Relaxed structures: In4O3

In In4O3, every In atom was replaced by Al, Ga or Tl. Each began in the structure of In4O3, and the atoms and the lattice relaxed within its symmetry.

Ga4O3 (P21/m), unstable to distortion according to a learned potential, relaxed in PBE+D3(BJ) (VASP):
{"group": "P2_1/m", "cell": {"a": 6.654, "b": 2.93, "c": 9.959, "beta": 106.56}, "sites": [["Ga", "2e", 0.1408, 0.25, 0.9275], ["Ga", "2e", 0.1914, 0.75, 0.6048], ["Ga", "2e", 0.257, 0.25, 0.3474], ["Ga", "2e", 0.4238, 0.75, 0.1553], ["O", "2e", 0.0221, 0.75, 0.3837], ["O", "2e", 0.3458, 0.25, 0.5525], ["O", "2e", 0.3494, 0.75, 0.8026]]}

Tl4O3 (P21/m), relaxed in PBE+D3(BJ) (VASP):
{"group": "P2_1/m", "cell": {"a": 7.637, "b": 3.515, "c": 10.964, "beta": 109.17}, "sites": [["O", "2e", 0.2218, 0.25, 0.5996], ["O", "2e", 0.3638, 0.75, 0.3882], ["O", "2e", 0.4758, 0.25, 0.1708], ["Tl", "2e", 0.0675, 0.25, 0.3668], ["Tl", "2e", 0.223, 0.75, 0.1311], ["Tl", "2e", 0.3016, 0.25, 0.8551], ["Tl", "2e", 0.4259, 0.75, 0.6101]]}

Tl4O3 (P21/m), held on the lattice of In4O3, relaxed in PBE+D3(BJ) (VASP):
{"group": "P2_1/m", "cell": {"a": 6.88, "b": 3.261, "c": 11.127, "beta": 105.12}, "sites": [["O", "2e", 0.0382, 0.75, 0.3844], ["O", "2e", 0.3037, 0.75, 0.8193], ["O", "2e", 0.3826, 0.25, 0.5678], ["Tl", "2e", 0.0657, 0.25, 0.8691], ["Tl", "2e", 0.1874, 0.75, 0.6086], ["Tl", "2e", 0.3142, 0.25, 0.3496], ["Tl", "2e", 0.4224, 0.75, 0.1171]]}
